Relaxed structures: Y2O3

In Y2O3, a fraction x of the Y atoms was replaced by La. Every composition used one cell of 10 atoms with 4 of these sites, and the atoms and the lattice relaxed.

Y2O3 (P-3m1), relaxed in vdW-DF2 (VASP):
{"group": "P-3m1", "cell": {"a": 3.718, "c": 6.03}, "sites": [["O", "1a", 0, 0, 0], ["O", "2d", "1/3", "2/3", 0.3534], ["Y", "2d", "1/3", "2/3", 0.7501]]}

LaY3O6 (Cm), relaxed in r2SCAN (our DFT code):
{"group": "Cm", "cell": {"a": 13.426, "b": 3.678, "c": 6.563, "beta": 118.22}, "sites": [["La", "2a", 0.3861, 0, 0.0458], ["O", "2a", 0.0048, 0.5, 0.5284], ["O", "2a", 0.1588, 0.5, 0.3269], ["O", "2a", 0.1813, 0, 0.848], ["O", "2a", 0.3157, 0, 0.6371], ["O", "2a", 0.3244, 0.5, 0.1736], ["O", "2a", 0.4956, 0.5, 0.9574], ["Y", "2a", 0.1271, 0.5, 0.9598], ["Y", "2a", 0.1291, 0, 0.4785], ["Y", "2a", 0.3771, 0.5, 0.5446]]}

LaY3O6 (Cm), relaxed in r2SCAN+rVV10 (our DFT code):
{"group": "Cm", "cell": {"a": 13.365, "b": 3.68, "c": 6.537, "beta": 118.45}, "sites": [["La", "2a", 0.3865, 0, 0.0473], ["O", "2a", 0.0043, 0.5, 0.5266], ["O", "2a", 0.1601, 0.5, 0.3283], ["O", "2a", 0.1808, 0, 0.847], ["O", "2a", 0.3161, 0, 0.6378], ["O", "2a", 0.3241, 0.5, 0.1728], ["O", "2a", 0.4964, 0.5, 0.9607], ["Y", "2a", 0.1268, 0.5, 0.9587], ["Y", "2a", 0.1284, 0, 0.4763], ["Y", "2a", 0.3764, 0.5, 0.5444]]}

LaYO3 (C2/m), unstable to distortion according to a learned potential, relaxed in optB88-vdW (VASP):
{"group": "C2/m", "cell": {"a": 13.607, "b": 3.841, "c": 6.551, "beta": 117.91}, "sites": [["La", "4i", 0.1181, 0.5, 0.2916], ["O", "2a", 0, 0, 0], ["O", "2d", 0, 0.5, 0.5], ["O", "4i", 0.1755, 0.5, 0.9928], ["O", "4i", 0.1789, 0, 0.527], ["Y", "4i", 0.131, 0, 0.8003]]}

LaYO3 (C2/m), unstable to distortion according to a learned potential, relaxed in vdW-DF2 (VASP):
{"group": "C2/m", "cell": {"a": 13.955, "b": 3.914, "c": 6.638, "beta": 117.15}, "sites": [["La", "4i", 0.1185, 0.5, 0.2944], ["O", "2a", 0, 0, 0], ["O", "2d", 0, 0.5, 0.5], ["O", "4i", 0.1759, 0.5, 0.9926], ["O", "4i", 0.1791, 0, 0.5281], ["Y", "4i", 0.1325, 0, 0.8036]]}

LaYO3 (C2/m), unstable to distortion according to a learned potential, relaxed in r2SCAN+rVV10 (our DFT code):
{"group": "C2/m", "cell": {"a": 13.522, "b": 3.827, "c": 6.536, "beta": 118.1}, "sites": [["La", "4i", 0.118, 0.5, 0.2911], ["O", "2a", 0, 0, 0], ["O", "2d", 0, 0.5, 0.5], ["O", "4i", 0.1753, 0.5, 0.9925], ["O", "4i", 0.1789, 0, 0.5272], ["Y", "4i", 0.1308, 0, 0.7999]]}

LaYO3 (C2/m), unstable to distortion according to a learned potential, relaxed in vdW-DF-cx (SIESTA):
{"group": "C2/m", "cell": {"a": 13.49, "b": 3.829, "c": 6.547, "beta": 118.27}, "sites": [["La", "4i", 0.1177, 0.5, 0.2907], ["O", "2a", 0, 0, 0], ["O", "2d", 0, 0.5, 0.5], ["O", "4i", 0.1752, 0.5, 0.9924], ["O", "4i", 0.179, 0, 0.5273], ["Y", "4i", 0.1305, 0, 0.7994]]}
